Relaxed structures: CdZnS2

Hydrostatic pressure was applied to CdZnS2. The atoms and the lattice relaxed at each pressure.

CdZnS2 (P-4m2), relaxed in optPBE-vdW (VASP):
{"group": "P-4m2", "cell": {"a": 4.012, "c": 5.774}, "sites": [["Cd", "1a", 0, 0, 0], ["S", "2g", 0, 0.5, 0.2755], ["Zn", "1c", 0.5, 0.5, 0.5]]}

CdZnS2 (P-4m2), relaxed in rVV10+U (VASP):
{"group": "P-4m2", "cell": {"a": 3.987, "c": 5.75}, "sites": [["Cd", "1a", 0, 0, 0], ["S", "2g", 0, 0.5, 0.2783], ["Zn", "1c", 0.5, 0.5, 0.5]]}

CdZnS2 (P-4m2), at 0.5 GPa, relaxed in r2SCAN (VASP):
{"group": "P-4m2", "cell": {"a": 3.946, "c": 5.699}, "sites": [["Cd", "1a", 0, 0, 0], ["S", "2g", 0, 0.5, 0.2765], ["Zn", "1c", 0.5, 0.5, 0.5]]}

CdZnS2 (P-4m2), at 0.5 GPa, relaxed in optPBE-vdW (VASP):
{"group": "P-4m2", "cell": {"a": 4.001, "c": 5.761}, "sites": [["Cd", "1a", 0, 0, 0], ["S", "2g", 0, 0.5, 0.2756], ["Zn", "1c", 0.5, 0.5, 0.5]]}

CdZnS2 (P-4m2), at 0.5 GPa, relaxed in rVV10+U (VASP):
{"group": "P-4m2", "cell": {"a": 3.976, "c": 5.738}, "sites": [["Cd", "1a", 0, 0, 0], ["S", "2g", 0, 0.5, 0.2784], ["Zn", "1c", 0.5, 0.5, 0.5]]}

CdZnS2 (P-4m2), at 1 GPa, relaxed in r2SCAN (VASP):
{"group": "P-4m2", "cell": {"a": 3.936, "c": 5.689}, "sites": [["Cd", "1a", 0, 0, 0], ["S", "2g", 0, 0.5, 0.2766], ["Zn", "1c", 0.5, 0.5, 0.5]]}

CdZnS2 (P-4m2), at 1 GPa, relaxed in optPBE-vdW (VASP):
{"group": "P-4m2", "cell": {"a": 3.989, "c": 5.748}, "sites": [["Cd", "1a", 0, 0, 0], ["S", "2g", 0, 0.5, 0.2757], ["Zn", "1c", 0.5, 0.5, 0.5]]}

CdZnS2 (P-4m2), at 1 GPa, relaxed in rVV10+U (VASP):
{"group": "P-4m2", "cell": {"a": 3.965, "c": 5.726}, "sites": [["Cd", "1a", 0, 0, 0], ["S", "2g", 0, 0.5, 0.2785], ["Zn", "1c", 0.5, 0.5, 0.5]]}

CdZnS2 (P-4m2), at 1.5 GPa, relaxed in r2SCAN (VASP):
{"group": "P-4m2", "cell": {"a": 3.925, "c": 5.68}, "sites": [["Cd", "1a", 0, 0, 0], ["S", "2g", 0, 0.5, 0.2766], ["Zn", "1c", 0.5, 0.5, 0.5]]}

CdZnS2 (P-4m2), at 1.5 GPa, relaxed in optPBE-vdW (VASP):
{"group": "P-4m2", "cell": {"a": 3.978, "c": 5.736}, "sites": [["Cd", "1a", 0, 0, 0], ["S", "2g", 0, 0.5, 0.2758], ["Zn", "1c", 0.5, 0.5, 0.5]]}

CdZnS2 (P-4m2), at 1.5 GPa, relaxed in rVV10+U (VASP):
{"group": "P-4m2", "cell": {"a": 3.955, "c": 5.714}, "sites": [["Cd", "1a", 0, 0, 0], ["S", "2g", 0, 0.5, 0.2786], ["Zn", "1c", 0.5, 0.5, 0.5]]}
